Trigonal TiAl2Cu2 from first principles

TiAl2Cu2 was modelled from TiCu4 (I4/m) by replacing 50% of the Cu by Al in an ordered pattern.

Method
Structure relaxed by PBEsol in the program VASP. Relaxed separately: the machine-learned potential MACE-MPA-0.

Computing times, on virtual CPUs of a shared Intel Xeon server
Method | k-points | One run
PBEsol (VASP) | 11×11×11 | not given
r2SCAN (GPAW) | 11×11×11 | 4.2 min on 8 CPUs
MACE-MPA-0 | n/a | under 1 s on 1 CPU
One run is the wall time to compute the 5-atom cell from scratch, at fixed geometry with those k-points, plus any analysis of its bands, orbitals and charges, which differs between methods.

The cell's proportions changed by 46% as it relaxed. A machine-learned potential finds that this structure, once disturbed, distorts and gains at least 52 meV per atom. The density of states is a broadened average over interpolated bands, and can be 20% or more from the value at the Fermi level itself.

Structure
The crystal is trigonal (R-3m). Its primitive cell in POSCAR format:
TiAl2Cu2
1.0
-2.9822 3.713 -2.0899
2.9822 -3.713 -2.0899
-2.1561 -2.9078 2.0899
Ti Cu Al
1 2 2
Direct
0 0 0
0.1844 0.4078 0.5922
0.8156 0.5922 0.4078
0.5778 0.2111 0.7889
0.4222 0.7889 0.2111

Properties
Formation energy (eV/atom): PBEsol gives −0.182, MACE-MPA-0 gives −0.172
Volume per atom (Å³): PBEsol gives 13.94, MACE-MPA-0 gives 14.27
Bulk modulus (GPa): MACE-MPA-0 gives 106
Density of states within 0.4 eV of E_F (states/eV per atom): PBEsol gives 0.67

It has no band gap in PBEsol, and the states at the Fermi level are mainly Ti d. RPA@r2SCAN in the program VASP has no result, as it didn't converge within the allowed steps.

Stability
At 0 K, MACE-MPA-0 finds it unstable, with imaginary vibration in a supercell of 80 atoms (down to 92i cm⁻¹).